Relaxed structures from a DFT study of F on O's site in Cu2O (Pn-3m)

They can include metastable forms and reference structures, such as a clean host or a free molecule. Learned potentials proposed many of the starting structures, and made any amorphous part.

A periodic cell (Cu36FO17, charge +1), relaxed in r2SCAN:
54
Lattice="0 -4.2466 -8.4931 -8.4931 0 4.2466 -4.2466 8.4931 0" pbc="T T T"
O -3.19 1.066 -7.441
Cu -4.217 -2.117 -6.453
Cu -6.293 4.258 -6.461
Cu -6.354 0.073 -6.393
Cu -4.193 2.208 -6.421
Cu -2.149 0.03 -6.346
O -5.225 -0.99 -5.419
O -1.112 -1.022 -5.261
O -9.61 3.248 -5.254
O -5.232 3.268 -5.347
Cu -6.272 -2.038 -4.323
Cu -4.207 0.042 -4.297
Cu -6.293 2.175 -4.311
Cu -4.138 4.285 -4.284
Cu -2.157 -2.103 -4.211
Cu -8.409 -0.061 -4.223
Cu -10.678 2.215 -4.19
Cu -8.577 4.306 -4.178
O -7.383 1.12 -3.268
F -7.407 -3.187 -3.198
O -3.201 1.081 -3.168
O -7.44 5.305 -3.158
Cu -4.343 -2.165 -2.163
Cu -2.175 -0.055 -2.16
Cu -6.413 -0.045 -2.24
Cu -8.546 -2.075 -2.076
Cu -8.42 2.103 -2.114
Cu -4.26 2.132 -2.112
Cu -6.388 4.243 -2.093
Cu -4.259 6.294 -2.14
Cu -10.516 4.196 -2.045
O -5.412 -1.097 -1.125
O -5.311 3.184 -1.056
O -5.387 7.328 -1.134
O -9.459 3.112 -0.992
Cu -4.306 -0.066 -0.067
Cu -10.657 6.287 -0.067
Cu -4.34 8.408 -0.054
Cu -8.512 0.019 0.029
Cu -2.068 1.997 0.034
Cu -10.565 2.086 0.044
Cu -6.367 2.146 0.022
Cu -4.262 4.267 -0.013
Cu -6.456 6.345 -0.015
Cu -8.475 4.236 0.075
O -3.229 0.97 1.012
O -7.43 1.077 1.069
O -11.599 5.261 1.12
O -7.5 5.372 1.134
Cu -6.425 0.072 2.209
Cu -8.45 2.077 2.215
Cu -10.549 4.182 2.178
Cu -8.556 6.432 2.185
O -9.518 3.12 3.276

A periodic cell (Cu36FO17, charge -1), relaxed in r2SCAN:
54
Lattice="0 -4.2466 -8.4931 -8.4931 0 4.2466 -4.2466 8.4931 0" pbc="T T T"
O -3.137 1.168 -7.524
Cu -2.161 0.1 -6.36
Cu -4.217 2.179 -6.409
Cu -6.299 4.321 -6.308
Cu -4.363 -2.199 -6.221
O -9.235 2.889 -5.607
O -5.314 3.12 -5.257
O -1.169 -0.977 -5.232
O -5.505 -1.249 -5.089
Cu -10.413 1.98 -4.452
Cu -8.362 4.069 -4.42
Cu -2.233 2.171 -4.328
Cu -2.234 -2.106 -4.231
Cu -4.353 -0.11 -4.167
Cu -8.496 -0.047 -4.208
F -10.713 4.327 -4.178
Cu -4.271 4.279 -4.233
Cu -6.422 2.134 -4.149
Cu -8.598 -3.792 -3.792
Cu -6.766 -1.999 -3.76
O -3.179 1.002 -3.215
O -7.539 5.249 -3.214
O -7.533 1.1 -3.081
Cu -4.357 -2.157 -2.152
Cu -8.703 2.229 -2.172
Cu -6.425 4.196 -2.163
Cu -8.52 -2.091 -2.093
Cu -6.429 -0.005 -2.07
Cu -4.235 2.101 -2.15
Cu -2.046 0.092 -2.038
Cu -11.047 4.709 -1.985
Cu -4.213 6.567 -1.991
O -9.837 3.354 -1.214
O -5.298 3.181 -1.083
O -5.27 -1.018 -1.014
O -5.148 7.71 -0.866
Cu -8.528 4.201 -0.203
Cu -4.222 4.304 -0.056
Cu -4.14 0.036 0.02
Cu -6.297 2.078 0.036
Cu -2.078 2.185 0.046
Cu -10.686 6.395 -0.02
Cu -6.174 6.406 -0.04
Cu -8.535 0.019 0.094
O -7.154 5.031 0.759
O -7.335 0.994 1.129
O -3.173 1.162 1.148
O -11.788 5.404 1.126
Cu -8.199 6.086 1.832
Cu -6.135 -0.19 1.954
Cu -8.449 2.093 2.124
Cu -6.315 4.023 2.089
Cu -10.681 4.29 2.119
O -9.554 3.2 3.1

A periodic cell (Cu36FO17, atomic moments summing to 1 μB), relaxed in r2SCAN:
54
Lattice="0 -4.2466 -8.4931 -8.4931 0 4.2466 -4.2466 8.4931 0" pbc="T T T"
Cu -0.127 -3.811 -8.046
O -3.129 1.154 -7.511
Cu -2.142 0.085 -6.359
Cu -4.199 2.197 -6.418
Cu -6.289 4.337 -6.339
Cu -4.342 -2.189 -6.223
O -9.28 2.935 -5.575
O -5.3 3.155 -5.284
O -1.146 -0.997 -5.24
O -5.482 -1.231 -5.104
Cu -10.445 2.003 -4.44
Cu -8.366 4.076 -4.402
Cu -2.205 2.163 -4.323
Cu -4.25 4.308 -4.267
Cu -2.225 -2.107 -4.232
Cu -8.472 -0.074 -4.193
Cu -4.329 -0.099 -4.177
Cu -6.397 2.144 -4.182
F -10.803 4.377 -4.128
Cu -6.74 -1.982 -3.778
O -3.17 1.01 -3.212
O -7.537 5.254 -3.214
O -7.501 1.097 -3.115
Cu -4.398 -2.177 -2.169
Cu -8.664 2.215 -2.186
Cu -6.427 4.194 -2.162
Cu -8.49 -2.1 -2.097
Cu -6.465 -0.06 -2.103
Cu -4.229 2.104 -2.148
Cu -2.053 0.073 -2.047
Cu -11.019 4.689 -1.963
Cu -4.206 6.549 -1.992
O -9.799 3.33 -1.214
O -5.292 3.184 -1.087
O -5.308 -1.043 -1.028
O -5.161 7.687 -0.877
Cu -8.517 4.196 -0.185
Cu -4.22 4.307 -0.055
Cu -4.193 0.036 -0.004
Cu -6.31 2.1 0.029
Cu -10.727 6.378 -0.042
Cu -6.186 6.396 -0.033
Cu -8.536 0.021 0.09
Cu -2.046 2.152 0.084
O -7.192 5.068 0.802
O -7.344 1.01 1.118
O -3.194 1.136 1.127
O -11.771 5.382 1.136
Cu -8.242 6.131 1.866
Cu -6.171 -0.164 1.968
Cu -8.436 2.09 2.148
Cu -6.313 4.05 2.096
Cu -10.661 4.277 2.139
O -9.546 3.182 3.137

A periodic cell (Cu36FO17, charge +1), relaxed in r2SCAN:
54
Lattice="0 -4.2466 -8.4931 -8.4931 0 4.2466 -4.2466 8.4931 0" pbc="T T T"
O -3.109 1.006 -7.357
Cu -6.286 4.343 -6.501
Cu -4.316 -2.156 -6.369
Cu -2.08 -0.074 -6.276
Cu -6.368 0.025 -6.334
Cu -4.179 2.102 -6.345
O -5.302 3.22 -5.42
O -5.413 -1.161 -5.288
O -0.969 -1.15 -5.276
O -9.62 3.236 -5.252
Cu -6.911 -1.893 -4.334
Cu -8.546 0.014 -4.282
Cu -6.363 2.159 -4.338
Cu -4.244 4.247 -4.331
Cu -2.075 -2.169 -4.225
Cu -4.337 -0.12 -4.227
Cu -10.581 2.113 -4.158
Cu -8.474 4.204 -4.193
Cu -2.142 1.941 -4.092
O -7.425 1.08 -3.268
O -7.388 5.259 -3.165
O -3.308 0.921 -3.105
F -11.307 4.949 -3.083
Cu -8.687 -1.922 -2.595
Cu -6.465 -0.146 -2.277
Cu -2.156 -0.073 -2.051
Cu -4.309 2.066 -2.07
Cu -6.343 4.205 -2.085
Cu -8.457 6.312 -2.108
Cu -4.271 6.453 -2.13
Cu -8.403 2.019 -2.021
Cu -10.401 3.961 -1.811
O -5.338 -1.082 -1.156
O -5.297 3.17 -0.987
O -5.216 7.505 -0.966
O -9.356 2.929 -0.722
Cu -4.286 -0.008 -0.065
Cu -10.659 6.359 -0.121
Cu -2.154 2.186 -0.012
Cu -6.314 6.444 0.048
Cu -8.5 -0.03 0.077
Cu -6.375 2.131 0.091
Cu -4.223 4.25 0.06
Cu -8.4 4.235 0.16
O -3.239 1.089 1.007
O -11.785 5.409 0.961
O -7.498 1.11 1.143
O -7.396 5.428 1.14
Cu -10.736 4.399 2.059
Cu -8.563 2.188 2.203
Cu -8.527 6.454 2.172
Cu -6.462 0.095 2.258
O -9.711 3.328 3.112
Cu -8.752 0.555 4.167

A periodic cell (Cu80FO39, charge +1), relaxed in r2SCAN:
120
Lattice="4.2466 8.4931 8.4931 8.4931 -4.2466 8.4931 4.2466 8.4931 -8.4931" pbc="T T T"
Cu 4.324 8.542 -4.306
Cu 6.347 10.567 -4.322
Cu 6.427 6.342 -4.204
O 5.32 5.3 -3.183
O 5.342 9.557 -3.173
Cu 2.179 4.327 -2.228
Cu 6.376 4.229 -2.122
Cu 4.264 6.39 -2.146
Cu 8.518 6.352 -2.114
Cu 6.403 8.484 -2.114
Cu 8.54 10.588 -2.118
Cu 6.398 12.728 -2.146
O 3.24 3.273 -1.165
O 7.448 7.402 -1.055
O 7.452 11.655 -1.096
Cu 2.207 2.197 -0.091
Cu 4.293 4.293 -0.061
Cu 8.494 4.216 0
Cu 6.39 6.355 0.017
Cu 4.261 8.522 -0.028
Cu 8.497 8.48 -0.009
Cu 6.389 10.607 -0.026
Cu 8.511 12.712 -0.026
Cu 10.682 6.31 0.05
F 1.064 1.068 1.039
O 5.323 9.564 1.046
O 9.562 9.552 1.028
O 5.318 1.017 1.06
O 5.317 5.304 1.074
O 9.548 5.292 1.064
O 9.561 13.771 1.054
Cu 4.183 2.055 2.055
Cu 8.494 2.117 2.129
Cu 6.386 4.243 2.122
Cu 10.704 4.293 2.071
Cu 4.254 6.376 2.119
Cu 8.484 6.353 2.131
Cu 6.372 8.499 2.113
Cu 8.499 10.604 2.092
Cu 6.387 12.72 2.11
Cu 10.637 12.731 2.127
Cu 8.559 14.921 2.068
Cu 2.219 -0.036 2.193
Cu 12.674 6.439 2.194
Cu 10.581 8.526 2.155
O 3.146 3.137 3.109
O 11.757 3.238 3.134
O 7.435 3.178 3.183
O 7.412 7.422 3.179
O 7.467 11.676 3.163
O 11.696 11.668 3.189
O 3.275 -1.102 3.256
O 11.596 7.474 3.265
Cu 8.534 0.023 4.217
Cu 10.662 2.191 4.185
Cu 4.223 4.185 4.176
Cu 6.354 6.331 4.211
Cu 4.25 8.478 4.228
Cu 8.479 8.487 4.226
Cu 6.39 10.619 4.215
Cu 10.626 10.594 4.23
Cu 8.523 12.73 4.234
Cu 12.755 12.734 4.248
Cu 4.334 -0.041 4.313
Cu 6.423 2.094 4.269
Cu 8.467 4.249 4.263
Cu 10.542 6.4 4.315
Cu 12.706 8.519 4.286
O 9.582 1.135 5.235
O 5.308 5.223 5.239
O 9.556 9.531 5.285
O 5.315 9.559 5.268
O 13.822 9.552 5.305
O 13.821 13.793 5.308
O 5.393 1.031 5.357
O 9.488 5.317 5.354
Cu 8.515 2.149 6.335
Cu 6.369 4.188 6.326
Cu 4.22 6.266 6.289
Cu 8.527 10.657 6.299
Cu 14.844 12.669 6.332
Cu 8.546 -2.173 6.411
Cu 6.432 -0.053 6.42
Cu 10.598 4.273 6.379
Cu 8.43 6.397 6.403
Cu 12.764 6.379 6.37
Cu 6.319 8.535 6.402
Cu 10.62 8.484 6.356
Cu 12.748 10.601 6.369
O 7.445 3.175 7.42
O 11.7 3.216 7.397
O 11.688 7.438 7.423
O 15.895 11.565 7.354
O 11.675 11.65 7.431
O 7.492 -1.126 7.482
O 7.365 7.469 7.459
Cu 14.823 10.554 8.448
Cu 16.906 12.666 8.422
Cu 8.549 -0.06 8.53
Cu 6.38 2.122 8.476
Cu 10.636 2.148 8.455
Cu 8.51 4.231 8.478
Cu 6.313 6.418 8.525
Cu 10.642 6.356 8.477
Cu 8.412 8.527 8.526
Cu 12.736 8.487 8.505
Cu 10.611 10.582 8.483
O 9.575 1.084 9.523
O 9.565 5.304 9.529
O 13.796 9.538 9.574
Cu 10.574 -0.057 10.548
Cu 8.51 2.131 10.601
Cu 10.616 4.237 10.593
Cu 12.765 6.373 10.613
Cu 10.633 8.465 10.634
Cu 8.552 6.34 10.653
O 11.671 3.182 11.661
O 11.713 7.419 11.697
Cu 10.615 2.127 12.728
Cu 10.642 6.359 12.746

A periodic cell (Cu80FO39, charge -1), relaxed in r2SCAN:
120
Lattice="4.2466 8.4931 8.4931 8.4931 -4.2466 8.4931 4.2466 8.4931 -8.4931" pbc="T T T"
Cu 6.317 6.485 -4.399
Cu 4.261 8.505 -4.303
Cu 6.322 10.626 -4.263
O 5.377 5.35 -3.265
O 5.271 9.57 -3.156
Cu 6.382 4.268 -2.153
Cu 8.487 10.6 -2.167
Cu 4.294 6.308 -2.113
Cu 8.519 6.315 -2.125
Cu 6.353 8.479 -2.134
Cu 6.394 12.758 -2.095
Cu 2.101 4.032 -1.974
O 7.42 7.386 -1.096
O 7.481 11.684 -1.059
O 3.022 2.91 -0.839
Cu 8.469 8.494 -0.053
Cu 4.115 4.109 0.047
Cu 8.458 4.23 0.012
Cu 6.319 6.327 -0.049
Cu 10.644 6.372 0.007
Cu 4.247 8.461 0.042
Cu 6.386 10.631 -0.005
Cu 8.551 12.8 -0.047
Cu 1.707 2.223 0.444
Cu 12.644 4.693 0.418
O 9.62 13.93 0.943
O 5.151 0.984 1.009
O 5.209 5.275 0.993
O 9.507 9.613 0.989
O 9.548 5.298 1.051
O 5.296 9.588 1.062
Cu 8.487 2.074 2.033
Cu 6.292 4.21 2.045
Cu 4.122 2.081 2.092
Cu 10.675 4.244 2.097
Cu 8.463 6.348 2.094
Cu 4.224 6.357 2.126
Cu 12.741 6.378 2.125
Cu 6.362 8.508 2.112
Cu 10.561 8.586 2.107
Cu 8.453 10.631 2.115
Cu 6.392 12.741 2.117
Cu 10.612 12.865 2.074
Cu 8.531 14.919 2.061
Cu 1.702 0.437 2.207
O 2.968 -0.888 2.923
O 7.337 3.083 3.074
O 11.667 3.115 3.2
O 3.197 3.22 3.228
O 7.424 7.424 3.157
O 11.649 7.57 3.183
O 7.398 11.659 3.233
O 11.602 11.794 3.208
Cu 4.082 0.02 4.08
Cu 8.547 4.041 4.07
Cu 10.71 6.31 4.128
Cu 6.29 2.027 4.162
Cu 6.35 6.375 4.244
Cu 8.484 8.511 4.231
Cu 8.515 12.747 4.231
Cu 8.509 -0.074 4.267
Cu 10.682 1.978 4.267
Cu 4.237 4.29 4.297
Cu 4.297 8.479 4.323
Cu 12.706 8.577 4.296
Cu 6.385 10.56 4.327
Cu 10.565 10.697 4.275
Cu 12.757 12.749 4.283
O 9.82 4.966 5.024
O 5.194 0.98 5.213
O 9.53 9.589 5.323
O 9.657 0.883 5.354
O 5.288 5.352 5.367
O 5.374 9.483 5.437
O 13.812 9.599 5.366
O 13.883 13.729 5.367
Cu 8.789 6.05 6.066
Cu 6.591 8.292 6.216
Cu 6.303 -0.026 6.289
Cu 8.572 2.001 6.343
Cu 10.746 4.018 6.303
Cu 6.394 4.226 6.341
Cu 8.517 -2.159 6.442
Cu 12.728 6.39 6.418
Cu 10.616 8.527 6.392
Cu 12.701 10.628 6.421
Cu 4.356 6.505 6.502
Cu 8.387 10.481 6.496
Cu 15.019 12.786 6.496
O 7.767 7.116 7.095
O 7.507 3.126 7.339
O 7.393 -1.022 7.382
O 11.721 3.05 7.526
O 11.664 7.444 7.482
O 11.595 11.665 7.475
O 16.16 11.883 7.634
Cu 6.596 6.213 8.255
Cu 8.628 8.279 8.29
Cu 6.376 2.13 8.407
Cu 8.449 -0.033 8.543
Cu 8.506 4.209 8.475
F 6.284 8.534 8.523
Cu 12.798 8.512 8.473
Cu 10.498 10.566 8.49
Cu 15.017 10.742 8.535
Cu 10.575 2.06 8.58
Cu 10.596 6.368 8.554
O 13.906 9.591 9.484
O 9.507 5.294 9.603
O 9.446 1.073 9.651
Cu 8.358 6.464 10.5
Cu 12.705 6.397 10.615
Cu 10.503 8.464 10.584
Cu 10.539 -0.029 10.665
Cu 8.412 2.2 10.669
Cu 10.6 4.253 10.664
O 11.709 3.21 11.714
O 11.617 7.455 11.667
Cu 10.638 2.157 12.788
Cu 10.627 6.34 12.759

A periodic cell (Cu80FO39, atomic moments summing to 1 μB), relaxed in r2SCAN:
120
Lattice="4.2466 8.4931 8.4931 8.4931 -4.2466 8.4931 4.2466 8.4931 -8.4931" pbc="T T T"
Cu 5.976 8.918 -6.24
Cu 6.327 6.465 -4.39
Cu 4.268 8.528 -4.321
Cu 6.294 10.596 -4.294
O 5.366 5.35 -3.261
O 5.275 9.558 -3.151
Cu 6.373 4.268 -2.151
Cu 8.493 10.598 -2.165
Cu 4.292 6.327 -2.12
Cu 8.511 6.306 -2.13
Cu 6.352 8.461 -2.124
Cu 6.377 12.75 -2.098
Cu 2.103 4.068 -2.012
O 7.425 7.372 -1.084
O 7.476 11.684 -1.07
O 3.016 2.941 -0.87
Cu 6.242 2.082 0.001
Cu 4.123 4.111 0.038
Cu 8.465 4.226 0.001
Cu 6.333 6.316 -0.024
Cu 10.685 6.351 0.039
Cu 4.258 8.479 0.034
Cu 8.465 8.491 -0.047
Cu 6.387 10.631 -0.012
Cu 8.537 12.803 -0.049
Cu 12.624 4.654 0.439
Cu 1.751 2.249 0.459
O 5.146 0.99 1.017
O 5.21 5.266 1.002
O 9.544 5.303 1.047
O 9.501 9.605 0.999
O 9.611 13.918 0.962
O 5.302 9.595 1.067
Cu 8.47 2.071 2.045
Cu 4.089 2.07 2.084
Cu 6.297 4.216 2.061
Cu 10.692 4.28 2.086
Cu 8.446 6.342 2.093
Cu 4.227 6.356 2.126
Cu 12.761 6.368 2.124
Cu 6.357 8.505 2.118
Cu 10.563 8.586 2.112
Cu 8.447 10.633 2.12
Cu 6.38 12.745 2.11
Cu 10.592 12.831 2.089
Cu 8.527 14.936 2.059
O 2.987 -0.91 2.941
O 7.334 3.087 3.091
O 11.666 3.148 3.19
O 3.166 3.209 3.218
O 7.406 7.408 3.168
O 11.661 7.561 3.169
O 7.39 11.671 3.227
O 11.61 11.764 3.202
Cu 4.104 -0.003 4.097
Cu 8.526 4.069 4.088
Cu 10.701 6.34 4.142
Cu 6.294 2.025 4.181
Cu 8.471 8.498 4.232
Cu 8.498 12.757 4.232
Cu 8.498 -0.05 4.256
Cu 10.665 2.021 4.257
Cu 4.212 4.27 4.292
Cu 6.332 6.356 4.253
Cu 4.271 8.476 4.307
Cu 12.707 8.568 4.293
Cu 6.371 10.576 4.316
Cu 10.559 10.685 4.271
Cu 12.755 12.732 4.28
O 9.777 5.023 5.045
O 5.203 0.966 5.229
O 9.638 0.922 5.338
O 9.515 9.582 5.316
O 5.265 5.33 5.365
O 5.353 9.488 5.412
O 13.801 9.594 5.363
O 13.876 13.727 5.358
Cu 8.739 6.098 6.096
Cu 6.549 8.305 6.218
Cu 6.309 -0.046 6.308
Cu 8.55 2.023 6.34
Cu 10.719 4.064 6.302
Cu 6.375 4.218 6.346
Cu 8.515 -2.161 6.434
Cu 12.723 6.398 6.41
Cu 10.6 8.524 6.387
Cu 12.674 10.615 6.409
Cu 4.343 6.489 6.499
Cu 8.38 10.491 6.48
Cu 14.995 12.757 6.477
O 7.711 7.161 7.135
O 7.409 -1.039 7.404
O 7.487 3.13 7.355
O 11.725 3.093 7.499
O 11.656 7.451 7.476
O 11.589 11.663 7.475
O 16.141 11.87 7.623
Cu 6.577 6.224 8.284
Cu 8.618 8.298 8.301
Cu 6.364 2.13 8.424
Cu 8.491 -0.065 8.547
Cu 10.594 2.084 8.546
Cu 8.501 4.209 8.476
Cu 10.593 6.369 8.543
Cu 12.785 8.516 8.475
Cu 14.996 10.728 8.521
F 6.184 8.61 8.593
O 13.888 9.598 9.488
O 9.476 1.079 9.616
O 9.509 5.292 9.592
Cu 8.373 6.449 10.511
Cu 10.525 -0.058 10.626
Cu 8.423 2.184 10.648
Cu 10.593 4.242 10.649
Cu 12.709 6.403 10.619
Cu 10.499 8.465 10.589
O 11.693 3.195 11.702
O 11.614 7.457 11.669
Cu 10.621 2.151 12.782
Cu 10.623 6.341 12.756

A periodic cell (Cu80FO39, charge +1), relaxed in r2SCAN:
120
Lattice="4.2466 8.4931 8.4931 8.4931 -4.2466 8.4931 4.2466 8.4931 -8.4931" pbc="T T T"
Cu 4.284 8.474 -4.286
Cu 6.356 10.547 -4.317
Cu 6.399 6.182 -4.1
O 5.322 9.523 -3.196
O 5.186 5.212 -3.127
Cu 2.131 4.257 -2.157
Cu 6.292 4.172 -2.086
Cu 8.504 6.35 -2.081
Cu 4.168 6.374 -2.136
Cu 6.375 8.483 -2.103
Cu 8.405 10.781 -2.142
O 3.072 3.113 -1.047
O 7.442 7.436 -1.03
O 7.384 11.78 -0.998
Cu 1.565 2.333 -0.173
Cu 10.583 6.482 -0.086
Cu 4.169 4.182 -0.033
Cu 8.469 4.279 -0.009
Cu 6.338 6.365 -0.015
Cu 8.498 8.515 0.023
Cu 6.348 10.656 0.024
Cu 8.528 12.776 0.045
O 5.247 5.271 0.989
O 9.544 5.397 0.993
O 5.351 1 1.086
O 5.303 9.549 1.056
O 9.621 9.537 1.068
O 9.639 13.764 1.132
F 1.368 0.756 1.255
Cu 12.536 6.584 1.567
Cu 6.389 4.27 2.028
Cu 10.744 4.396 1.963
Cu 4.229 2.049 2.095
Cu 8.547 2.153 2.065
Cu 4.234 6.345 2.085
Cu 8.468 6.394 2.113
Cu 6.357 8.5 2.136
Cu 8.512 10.574 2.112
Cu 6.381 12.732 2.085
Cu 8.574 14.869 2.145
Cu 10.653 8.455 2.156
Cu 10.682 12.666 2.171
Cu 2.378 -0.329 2.361
O 3.086 3.128 3.049
O 7.505 3.262 3.091
O 11.707 3.273 3.06
O 11.752 7.337 3.139
O 7.397 11.618 3.137
O 7.4 7.425 3.204
O 11.744 11.608 3.232
O 3.416 -1.381 3.444
Cu 6.355 2.274 4.127
Cu 4.128 4.231 4.119
Cu 8.55 0.046 4.233
Cu 10.648 2.209 4.151
Cu 8.483 4.339 4.214
Cu 6.305 6.353 4.223
Cu 10.627 6.385 4.232
Cu 12.755 8.441 4.209
Cu 8.466 8.498 4.247
Cu 6.324 10.615 4.25
Cu 8.416 12.681 4.233
Cu 4.297 -0.025 4.311
Cu 10.617 10.575 4.257
Cu 12.797 12.664 4.319
O 5.185 1.326 5.175
O 5.184 5.286 5.218
O 9.621 1.14 5.26
O 9.493 5.414 5.31
O 5.223 9.617 5.344
O 9.512 9.559 5.321
O 13.773 9.558 5.258
O 13.839 13.761 5.381
Cu 6.231 0.253 6.228
Cu 8.49 2.186 6.28
Cu 6.299 4.283 6.296
Cu 10.577 4.327 6.329
Cu 12.744 6.374 6.322
Cu 12.73 10.622 6.346
Cu 8.386 -2.028 6.365
Cu 4.247 6.393 6.357
Cu 8.403 6.458 6.371
Cu 10.598 8.506 6.367
Cu 14.831 8.554 6.377
Cu 8.424 10.593 6.387
Cu 14.925 12.698 6.428
Cu 6.242 8.599 6.484
O 7.235 -0.87 7.248
O 7.378 3.21 7.342
O 11.639 3.253 7.384
O 11.707 7.458 7.394
O 11.677 11.66 7.446
O 7.345 7.506 7.467
O 16.063 11.726 7.513
Cu 8.264 -3.67 8.324
Cu 8.401 0.021 8.381
Cu 6.359 2.141 8.449
Cu 10.595 2.142 8.42
Cu 8.485 4.23 8.405
Cu 10.657 6.377 8.448
Cu 12.739 4.261 8.461
Cu 8.518 8.444 8.528
Cu 12.778 8.512 8.456
Cu 10.626 10.574 8.497
Cu 14.945 10.651 8.492
Cu 6.418 6.356 8.558
O 9.509 1.054 9.438
O 9.612 5.241 9.449
O 13.85 9.578 9.508
Cu 10.473 -0.161 10.427
Cu 10.653 4.19 10.545
Cu 8.516 2.088 10.593
Cu 12.75 6.362 10.633
Cu 10.665 8.447 10.648
Cu 8.636 6.202 10.672
O 11.7 3.171 11.663
O 11.718 7.411 11.743
Cu 10.608 2.129 12.713
Cu 12.721 4.263 12.743
Cu 10.636 6.335 12.783

A periodic cell (Cu36FO17, charge -1), relaxed in r2SCAN:
54
Lattice="0 -4.2466 -8.4931 -8.4931 0 4.2466 -4.2466 8.4931 0" pbc="T T T"
O -3.157 0.941 -7.384
O -3.073 -2.885 -7.115
Cu -1.982 -0.126 -6.402
Cu -4.242 2.045 -6.355
Cu -6.452 -0.094 -6.261
Cu -6.312 4.288 -6.269
Cu -4.363 -2.04 -6.087
O -0.871 -1.278 -5.461
O -5.384 3.026 -5.269
O -9.555 3.122 -5.305
O -5.573 -1.147 -5.013
Cu -4.223 4.202 -4.395
Cu -6.783 -2.565 -4.341
Cu -2.048 -2.142 -4.294
Cu -8.507 -0.078 -4.239
Cu -6.434 1.991 -4.152
Cu -10.629 2.083 -4.197
Cu -12.721 4.242 -4.248
Cu -8.603 4.299 -4.227
Cu -4.37 -0.032 -4.112
O -3.13 1.102 -3.27
O -7.513 5.419 -3.212
O -7.493 0.942 -3.046
Cu -8.584 -2.573 -2.516
Cu -11.046 4.096 -2.525
Cu -4.255 6.351 -2.285
F -6.446 -2.234 -2.181
Cu -2.092 -0.022 -2.21
Cu -4.233 2.161 -2.204
Cu -6.445 4.316 -2.166
Cu -8.59 2.15 -2.143
Cu -4.088 -1.907 -1.995
Cu -6.2 0.161 -1.93
O -9.696 3.362 -1.266
O -5.345 3.222 -1.14
O -5.297 7.367 -1.143
O -4.996 -0.764 -0.815
Cu -8.415 -0.132 -0.107
Cu -10.643 2.225 -0.141
Cu -8.557 4.301 -0.118
Cu -6.344 6.284 -0.065
Cu -6.399 2.149 -0.042
Cu -4.262 4.227 -0.025
Cu -2.065 2.223 0.065
Cu -10.401 6.557 0.101
Cu -4.035 0.288 0.277
O -11.643 5.362 0.847
O -7.453 1.022 0.998
O -7.401 5.224 1.042
Cu -10.631 4.295 1.969
Cu -8.502 2.084 2.091
Cu -8.471 6.317 2.11
Cu -6.405 -0.017 2.15
O -9.598 3.222 3.066

A periodic cell (Cu36FO17, charge +1), relaxed in HSE06:
54
Lattice="0 -4.2466 -8.4931 -8.4931 0 4.2466 -4.2466 8.4931 0" pbc="T T T"
O -3.192 1.074 -7.441
Cu -4.21 -2.125 -6.453
Cu -4.202 2.198 -6.413
Cu -6.317 4.261 -6.44
Cu -2.147 0.034 -6.348
O -5.218 -0.991 -5.423
O -5.233 3.273 -5.352
O -1.116 -1.018 -5.258
O -9.612 3.25 -5.252
Cu -6.272 -2.036 -4.329
Cu -4.212 0.046 -4.292
Cu -6.296 2.182 -4.306
Cu -4.157 4.28 -4.269
Cu -2.161 -2.104 -4.214
Cu -8.428 -0.039 -4.225
Cu -10.666 2.194 -4.205
Cu -8.554 4.291 -4.192
O -7.378 1.11 -3.269
F -7.411 -3.19 -3.198
O -3.202 1.081 -3.166
O -7.447 5.305 -3.16
Cu -4.331 -2.159 -2.155
Cu -6.41 -0.028 -2.218
Cu -2.176 -0.047 -2.153
Cu -8.549 -2.071 -2.071
Cu -8.417 2.097 -2.121
Cu -4.259 2.132 -2.112
Cu -6.383 4.242 -2.104
Cu -4.253 6.293 -2.145
Cu -10.514 4.186 -2.04
O -5.412 -1.101 -1.127
O -5.313 3.186 -1.055
O -5.387 7.325 -1.141
O -9.454 3.103 -0.992
Cu -4.312 -0.061 -0.065
Cu -4.345 8.405 -0.064
Cu -8.511 0.019 0.034
Cu -2.087 2.023 0.032
Cu -10.572 2.092 0.047
Cu -6.366 2.135 0.015
Cu -4.251 4.258 -0.01
Cu -10.649 6.305 -0.044
Cu -6.448 6.343 -0.014
Cu -8.472 4.232 0.071
O -3.22 0.971 1.008
O -7.429 1.077 1.076
O -11.598 5.257 1.111
O -7.497 5.369 1.13
Cu -6.354 4.314 2.098
Cu -6.413 0.058 2.188
Cu -8.456 2.085 2.202
Cu -10.554 4.183 2.185
Cu -8.553 6.43 2.183
O -9.513 3.119 3.279

A periodic cell (Cu36FO17, net moment 1 μB), relaxed in HSE06:
54
Lattice="0 -4.2466 -8.4931 -8.4931 0 4.2466 -4.2466 8.4931 0" pbc="T T T"
Cu -0.146 -3.852 -8.097
O -3.144 1.143 -7.506
Cu -2.162 0.076 -6.356
Cu -4.21 2.19 -6.418
Cu -6.295 4.324 -6.359
Cu -4.321 -2.162 -6.248
O -9.299 2.952 -5.552
O -5.304 3.17 -5.296
O -1.159 -0.985 -5.227
O -5.445 -1.192 -5.132
Cu -10.46 2.02 -4.414
Cu -8.394 4.099 -4.387
Cu -2.192 2.156 -4.3
Cu -4.259 4.311 -4.276
Cu -2.216 -2.106 -4.212
Cu -8.478 -0.059 -4.189
Cu -4.311 -0.069 -4.196
Cu -6.388 2.122 -4.206
F -10.839 4.409 -4.095
Cu -6.709 -1.974 -3.822
O -3.177 1.023 -3.206
O -7.522 5.248 -3.209
O -7.49 1.087 -3.118
Cu -8.637 2.2 -2.157
Cu -6.405 4.211 -2.155
Cu -8.604 6.316 -2.157
Cu -8.502 -2.088 -2.083
Cu -6.453 -0.048 -2.096
Cu -2.077 0.061 -2.063
Cu -4.232 2.103 -2.147
Cu -10.985 4.643 -1.962
Cu -4.221 6.517 -2.029
O -9.765 3.301 -1.177
O -5.29 3.18 -1.088
O -5.309 -1.052 -1.042
O -5.196 7.641 -0.923
Cu -8.508 4.183 -0.152
Cu -6.226 6.384 -0.056
Cu -4.204 0.024 0.006
Cu -6.318 2.098 0.014
Cu -4.22 4.285 -0.044
Cu -10.7 6.374 -0.038
Cu -8.525 0.032 0.074
Cu -2.051 2.154 0.073
O -7.217 5.089 0.83
O -7.349 1.019 1.112
O -3.183 1.13 1.115
O -11.753 5.369 1.108
Cu -8.261 6.147 1.891
Cu -6.191 -0.143 2
Cu -6.313 4.092 2.108
Cu -10.646 4.268 2.124
Cu -8.434 2.086 2.161
O -9.538 3.184 3.155
